Relaxed structures: Ba2TiVS6

Biaxial strain was applied to Ba2TiVS6 in the (0001) plane. Positive strain is tensile. The atoms and the rest of the lattice relaxed, so that the only stress is the imposed one.

Ba2TiVS6 (P-3m1), +0.75% biaxial strain in the (0001) plane, relaxed in PBEsol (GPAW):
{"group": "P-3m1", "cell": {"a": 6.711, "c": 5.56}, "sites": [["Ba", "2d", "1/3", "2/3", 0.7527], ["S", "6i", 0.1671, 0.3341, 0.2432], ["Ti", "1b", 0, 0, 0.5], ["V", "1a", 0, 0, 0]]}

Ba2TiVS6 (P-3m1), +1.5% biaxial strain in the (0001) plane, relaxed in PBEsol (GPAW):
{"group": "P-3m1", "cell": {"a": 6.761, "c": 5.546}, "sites": [["Ba", "2d", "1/3", "2/3", 0.753], ["S", "6i", 0.1662, 0.3325, 0.2432], ["Ti", "1b", 0, 0, 0.5], ["V", "1a", 0, 0, 0]]}

Ba2TiVS6 (P-3m1), +2.25% biaxial strain in the (0001) plane, relaxed in PBEsol (GPAW):
{"group": "P-3m1", "cell": {"a": 6.811, "c": 5.533}, "sites": [["Ba", "2d", "1/3", "2/3", 0.7534], ["S", "6i", 0.1654, 0.3308, 0.2433], ["Ti", "1b", 0, 0, 0.5], ["V", "1a", 0, 0, 0]]}

Ba2TiVS6 (P-3m1), +2.25% biaxial strain in the (0001) plane, other dimensions held, relaxed in PBEsol (GPAW):
{"group": "P-3m1", "cell": {"a": 6.811, "c": 5.574}, "sites": [["Ba", "2d", "1/3", "2/3", 0.7546], ["S", "6i", 0.1651, 0.3302, 0.2432], ["Ti", "1b", 0, 0, 0.5], ["V", "1a", 0, 0, 0]]}
